Relaxed structures: TaMoS2Te2

In TaMoS2Te2, every Mo atom was replaced by Nb or Re. Each began in the structure of TaMoS2Te2, and the atoms and the lattice relaxed within its symmetry.

TaMoS2Te2 (P3m1), relaxed in r2SCAN+D3(BJ) (VASP):
{"group": "P3m1", "cell": {"a": 3.426, "c": 13.075}, "sites": [["Mo", "1a", 0, 0, 0.2399], ["S", "1a", 0, 0, 0.6252], ["S", "1c", "2/3", "1/3", 0.1304], ["Ta", "1c", "2/3", "1/3", 0.7364], ["Te", "1a", 0, 0, 0.8855], ["Te", "1c", "2/3", "1/3", 0.3827]]}

TaMoS2Te2 (P3m1), relaxed in rev-vdW-DF2 (VASP):
{"group": "P3m1", "cell": {"a": 3.424, "c": 13.037}, "sites": [["Mo", "1a", 0, 0, 0.2398], ["S", "1a", 0, 0, 0.623], ["S", "1c", "2/3", "1/3", 0.1292], ["Ta", "1c", "2/3", "1/3", 0.7359], ["Te", "1a", 0, 0, 0.8873], ["Te", "1c", "2/3", "1/3", 0.3848]]}

TaMoS2Te2 (P3m1), relaxed in optB88-vdW (CP2K):
{"group": "P3m1", "cell": {"a": 3.471, "c": 13.241}, "sites": [["Mo", "1a", 0, 0, 0.2394], ["S", "1a", 0, 0, 0.626], ["S", "1c", "2/3", "1/3", 0.1309], ["Ta", "1c", "2/3", "1/3", 0.7354], ["Te", "1a", 0, 0, 0.8849], ["Te", "1c", "2/3", "1/3", 0.3834]]}

TaNbS2Te2 (P3m1), relaxed in rev-vdW-DF2 (VASP):
{"group": "P3m1", "cell": {"a": 3.495, "c": 13.13}, "sites": [["Nb", "1a", 0, 0, 0.2357], ["S", "1a", 0, 0, 0.6282], ["S", "1c", "2/3", "1/3", 0.127], ["Ta", "1c", "2/3", "1/3", 0.7374], ["Te", "1a", 0, 0, 0.8864], ["Te", "1c", "2/3", "1/3", 0.3853]]}

TaNbS2Te2 (P3m1), relaxed in optB88-vdW (CP2K):
{"group": "P3m1", "cell": {"a": 3.542, "c": 13.316}, "sites": [["Nb", "1a", 0, 0, 0.2354], ["S", "1a", 0, 0, 0.6305], ["S", "1c", "2/3", "1/3", 0.1293], ["Ta", "1c", "2/3", "1/3", 0.7367], ["Te", "1a", 0, 0, 0.8841], ["Te", "1c", "2/3", "1/3", 0.384]]}

TaReS2Te2 (P3m1), unstable to distortion according to a learned potential, relaxed in r2SCAN+D3(BJ) (VASP):
{"group": "P3m1", "cell": {"a": 3.459, "c": 12.778}, "sites": [["Re", "1a", 0, 0, 0.242], ["S", "1a", 0, 0, 0.6198], ["S", "1c", "2/3", "1/3", 0.1375], ["Ta", "1c", "2/3", "1/3", 0.7332], ["Te", "1a", 0, 0, 0.8841], ["Te", "1c", "2/3", "1/3", 0.3833]]}

TaReS2Te2 (P3m1), unstable to distortion according to a learned potential, relaxed in rev-vdW-DF2 (VASP):
{"group": "P3m1", "cell": {"a": 3.449, "c": 12.759}, "sites": [["Re", "1a", 0, 0, 0.242], ["S", "1a", 0, 0, 0.617], ["S", "1c", "2/3", "1/3", 0.1357], ["Ta", "1c", "2/3", "1/3", 0.7324], ["Te", "1a", 0, 0, 0.8854], ["Te", "1c", "2/3", "1/3", 0.3874]]}

TaReS2Te2 (P3m1), unstable to distortion according to a learned potential, relaxed in optB88-vdW (CP2K):
{"group": "P3m1", "cell": {"a": 3.493, "c": 12.995}, "sites": [["Re", "1a", 0, 0, 0.2407], ["S", "1a", 0, 0, 0.6211], ["S", "1c", "2/3", "1/3", 0.1374], ["Ta", "1c", "2/3", "1/3", 0.7324], ["Te", "1a", 0, 0, 0.8835], ["Te", "1c", "2/3", "1/3", 0.3849]]}
